Relaxed structures: InGa3As3Sb

In InGa3As3Sb, every Sb atom was replaced by P or Bi. Each began in the structure of InGa3As3Sb, and the atoms and the lattice relaxed within its symmetry.

InGa3As3Sb (Amm2), relaxed in PBEsol (VASP):
{"group": "Amm2", "cell": {"a": 4.155, "b": 8.331, "c": 11.779}, "sites": [["As", "2a", 0, 0, 0.3648], ["As", "4e", 0.5, 0.2412, 0.1295], ["Ga", "2b", 0.5, 0, 0.0098], ["Ga", "4d", 0, 0.241, 0.2459], ["In", "2b", 0.5, 0, 0.4996], ["Sb", "2a", 0, 0, 0.875]]}

InGa3As3P (Amm2), relaxed in PBEsol (VASP):
{"group": "Amm2", "cell": {"a": 4.04, "b": 8.085, "c": 11.437}, "sites": [["As", "2a", 0, 0, 0.3641], ["As", "4e", 0.5, 0.2399, 0.1301], ["Ga", "2b", 0.5, 0, 0.9955], ["Ga", "4d", 0, 0.2443, 0.7521], ["In", "2b", 0.5, 0, 0.5009], ["P", "2a", 0, 0, 0.875]]}
